Crystal record: NbGe3 (Pm-3n)

The starting structure is that of VGe3 (Pm-3n), with V replaced by Nb.

How was it computed?
The geometry is from PBE (VASP, 500 eV cutoff) under symmetry constraints. Values from the machine-learned potential PET-OMat-S and SCAN (GPAW) follow a separate relaxation.

Computing times, on virtual CPUs of a shared server
Method | k-points | One run
PBE (VASP) | 7×7×7 | not given
SCAN (GPAW) | 7×7×7 | 1.8 min on 2 CPUs
PET-OMat-S | n/a | under 1 s on 1 CPU
One run is the wall time to compute the 8-atom cell from scratch, at fixed geometry with those k-points, plus any analysis of its bands, orbitals and charges, which differs between methods.

The density of states is a broadened average over interpolated bands, and can be 20% or more from the value at the Fermi level itself.

Where are the atoms?
data_NbGe3
_symmetry_space_group_name_H-M 'Pm-3n'
_symmetry_Int_Tables_number 223
_cell_length_a 5.177
_cell_length_b 5.177
_cell_length_c 5.177
_cell_angle_alpha 90
_cell_angle_beta 90
_cell_angle_gamma 90
loop_
_atom_site_label
_atom_site_fract_x
_atom_site_fract_y
_atom_site_fract_z
Ge1 0 0.5 0.25
Nb1 0 0 0

What does the calculation predict?
Method | Formation energy (eV/atom) | Volume per atom (Å³) | Bulk modulus (GPa) | Density of states at E_F (states/eV per atom)
PBE | 0.148 | 17.35 | n/a | 1.11
PET-OMat-S | 0.063 | 17.22 | 113 | n/a
SCAN | n/a | 16.68 | n/a | 1.01

It has no band gap in PBE, and the states at the Fermi level are mainly Nb d.

What is known of its stability?
At 0 K, PET-OMat-S finds no imaginary vibration in a supercell of 64 atoms. In PBE it is unstable against its elements.